Crystal record: LaNi2SnP (P4/nmm)

The starting structure is a calculated one from the Open Quantum Materials Database.

The geometry is from r2SCAN (our DFT code, 500 eV cutoff) under symmetry constraints. Single-point runs followed with the hybrid HSE06 (our DFT code). Values from PBEsol (our DFT code) and the machine-learned potential SevenNet-0 follow a separate relaxation.

Computing times, on virtual CPUs of a shared AMD EPYC server
Method | k-points | One run
r2SCAN (our DFT code) | 7×7×3 | 39 s on 1 CPU
r2SCAN (VASP) | 7×7×3 | not given
PBEsol (our DFT code) | 7×7×3 | 16 s on 1 CPU
MS-B86bl (VASP) | 7×7×3 | not given
r2SCAN (our DFT code, second run) | 7×7×3 | 87 s on 1 CPU
HSE06 (our DFT code) | 7×7×3 | 1.6 min on 4 CPUs
HSEsol (our DFT code) | 7×7×3 | 86 s on 4 CPUs
SevenNet-0 | n/a | under 1 s on 1 CPU
PBEsol+DMFT (w2dynamics) | 8×8×4 | not given
One run is the wall time to compute the 10-atom cell from scratch, at fixed geometry with those k-points, plus any analysis of its bands, orbitals and charges, which differs between methods. DMFT's k-points and times are for primitive cells, which can have fewer atoms, and one run covers its bands and all the iterations of its loop.

The properties listed below are for a state with no moment on Ni. The formation energy's elemental references include orthorhombic P. HSE06 tends to make a metal's bands too wide and its moments too large, so a GGA is often nearer to measurement. The density of states is a broadened average over interpolated bands, and can be 20% or more from the value at the Fermi level itself.

The crystal is tetragonal (P4/nmm). Its primitive cell in extended XYZ format, in Å:
10
Lattice="4.3051 0 0 0 4.3051 0 0 0 9.7619" pbc="T T T"
P 0 0 4.881
P 2.153 2.153 4.881
Ni 0 0 0
Ni 2.153 2.153 0
Ni 2.153 0 5.734
Ni 0 2.153 4.028
Sn 2.153 0 8.432
Sn 0 2.153 1.33
La 2.153 0 2.654
La 0 2.153 7.108

Formation energy (eV/atom): r2SCAN gives −0.780, PBEsol gives −0.807, SevenNet-0 gives −0.771
Volume per atom (Å³): r2SCAN gives 18.09, PBEsol gives 17.54, SevenNet-0 gives 18.28
Bulk modulus (GPa): PBEsol gives 118
Density of states at E_F (states/eV per atom): r2SCAN gives 0.59, HSE06 gives 0.45, PBEsol gives 0.61
Highest phonon at Γ (cm⁻¹): PBEsol gives 320, SevenNet-0 gives 317

It has no band gap in r2SCAN. It has none in HSE06 or HSEsol either. Dynamical mean-field theory (PBEsol+DMFT in w2dynamics; U = 8.5 eV and J = 0.93 eV on Ni d; a static U of 2 eV on P p; no 4f states) describes the paramagnet at 600 K. Such results depend on U and J, and some true Mott insulators stay metals. The paramagnet is a Fermi liquid. It has a mass enhancement of 1.3 and no large unscreened d moment.

At 0 K, PBEsol finds no imaginary vibration at the zone centre, though SevenNet-0 finds a vibration that is very soft or unstable.